Relaxed structures: RbCd4P2As

In RbCd4P2As, every As atom was replaced by Sb or Bi. Each began in the structure of RbCd4P2As, and the atoms and the lattice relaxed within its symmetry.

RbCd4P2As (R-3m), relaxed in MS-PBEl (VASP):
{"group": "R-3m", "cell": {"a": 4.431, "c": 37.439}, "sites": [["As", "3b", 0, 0, 0.5], ["Cd", "6c", 0, 0, 0.1984], ["Cd", "6c", 0, 0, 0.4125], ["P", "6c", 0, 0, 0.2675], ["Rb", "3a", 0, 0, 0]]}

RbCd4P2As (R-3m), relaxed in r2SCAN+rVV10 (our DFT code):
{"group": "R-3m", "cell": {"a": 4.387, "c": 36.74}, "sites": [["As", "3b", 0, 0, 0.5], ["Cd", "6c", 0, 0, 0.1989], ["Cd", "6c", 0, 0, 0.4106], ["P", "6c", 0, 0, 0.2689], ["Rb", "3a", 0, 0, 0]]}

RbCd4P2As (R-3m), relaxed in HSE06 (our DFT code):
{"group": "R-3m", "cell": {"a": 4.414, "c": 37.298}, "sites": [["As", "3b", 0, 0, 0.5], ["Cd", "6c", 0, 0, 0.1986], ["Cd", "6c", 0, 0, 0.4106], ["P", "6c", 0, 0, 0.2679], ["Rb", "3a", 0, 0, 0]]}

RbCd4P2As (R-3m), relaxed in rev-vdW-DF2 (CP2K):
{"group": "R-3m", "cell": {"a": 4.45, "c": 37.089}, "sites": [["As", "3b", 0, 0, 0.5], ["Cd", "6c", 0, 0, 0.1993], ["Cd", "6c", 0, 0, 0.4106], ["P", "6c", 0, 0, 0.2697], ["Rb", "3a", 0, 0, 0]]}

RbCd4P2Sb (R-3m), relaxed in r2SCAN+rVV10 (our DFT code):
{"group": "R-3m", "cell": {"a": 4.457, "c": 37.604}, "sites": [["Cd", "6c", 0, 0, 0.2024], ["Cd", "6c", 0, 0, 0.4076], ["P", "6c", 0, 0, 0.2708], ["Rb", "3a", 0, 0, 0], ["Sb", "3b", 0, 0, 0.5]]}

RbCd4P2Sb (R-3m), relaxed in HSE06 (our DFT code):
{"group": "R-3m", "cell": {"a": 4.486, "c": 38.167}, "sites": [["Cd", "6c", 0, 0, 0.202], ["Cd", "6c", 0, 0, 0.4078], ["P", "6c", 0, 0, 0.2697], ["Rb", "3a", 0, 0, 0], ["Sb", "3b", 0, 0, 0.5]]}

RbCd4P2Sb (R-3m), relaxed in rev-vdW-DF2 (CP2K):
{"group": "R-3m", "cell": {"a": 4.516, "c": 38.266}, "sites": [["Cd", "6c", 0, 0, 0.2033], ["Cd", "6c", 0, 0, 0.407], ["P", "6c", 0, 0, 0.2716], ["Rb", "3a", 0, 0, 0], ["Sb", "3b", 0, 0, 0.5]]}

RbCd4P2Bi (R-3m), relaxed in MS-PBEl (VASP):
{"group": "R-3m", "cell": {"a": 4.507, "c": 39.147}, "sites": [["Bi", "3b", 0, 0, 0.5], ["Cd", "6c", 0, 0, 0.2042], ["Cd", "6c", 0, 0, 0.4082], ["P", "6c", 0, 0, 0.2703], ["Rb", "3a", 0, 0, 0]]}

RbCd4P2Bi (R-3m), relaxed in r2SCAN+rVV10 (our DFT code):
{"group": "R-3m", "cell": {"a": 4.475, "c": 38.205}, "sites": [["Bi", "3b", 0, 0, 0.5], ["Cd", "6c", 0, 0, 0.2044], ["Cd", "6c", 0, 0, 0.4062], ["P", "6c", 0, 0, 0.2718], ["Rb", "3a", 0, 0, 0]]}

RbCd4P2Bi (R-3m), relaxed in HSE06 (our DFT code):
{"group": "R-3m", "cell": {"a": 4.51, "c": 38.718}, "sites": [["Bi", "3b", 0, 0, 0.5], ["Cd", "6c", 0, 0, 0.2038], ["Cd", "6c", 0, 0, 0.4066], ["P", "6c", 0, 0, 0.2705], ["Rb", "3a", 0, 0, 0]]}

RbCd4P2Bi (R-3m), relaxed in rev-vdW-DF2 (CP2K):
{"group": "R-3m", "cell": {"a": 4.522, "c": 39.298}, "sites": [["Bi", "3b", 0, 0, 0.5], ["Cd", "6c", 0, 0, 0.2062], ["Cd", "6c", 0, 0, 0.4049], ["P", "6c", 0, 0, 0.2729], ["Rb", "3a", 0, 0, 0]]}

RbCd4P2Sb (R-3m), held on the lattice of RbCd4P2As, relaxed in r2SCAN+rVV10 (our DFT code):
{"group": "R-3m", "cell": {"a": 4.387, "c": 36.728}, "sites": [["Cd", "6c", 0, 0, 0.2032], ["Cd", "6c", 0, 0, 0.4073], ["P", "6c", 0, 0, 0.2726], ["Rb", "3a", 0, 0, 0], ["Sb", "3b", 0, 0, 0.5]]}

RbCd4P2Sb (R-3m), held on the lattice of RbCd4P2As, relaxed in HSE06 (our DFT code):
{"group": "R-3m", "cell": {"a": 4.415, "c": 37.284}, "sites": [["Cd", "6c", 0, 0, 0.2027], ["Cd", "6c", 0, 0, 0.4074], ["P", "6c", 0, 0, 0.2714], ["Rb", "3a", 0, 0, 0], ["Sb", "3b", 0, 0, 0.5]]}

RbCd4P2Sb (R-3m), held on the lattice of RbCd4P2As, relaxed in rev-vdW-DF2 (CP2K):
{"group": "R-3m", "cell": {"a": 4.452, "c": 37.055}, "sites": [["Cd", "6c", 0, 0, 0.204], ["Cd", "6c", 0, 0, 0.4069], ["P", "6c", 0, 0, 0.2737], ["Rb", "3a", 0, 0, 0], ["Sb", "3b", 0, 0, 0.5]]}
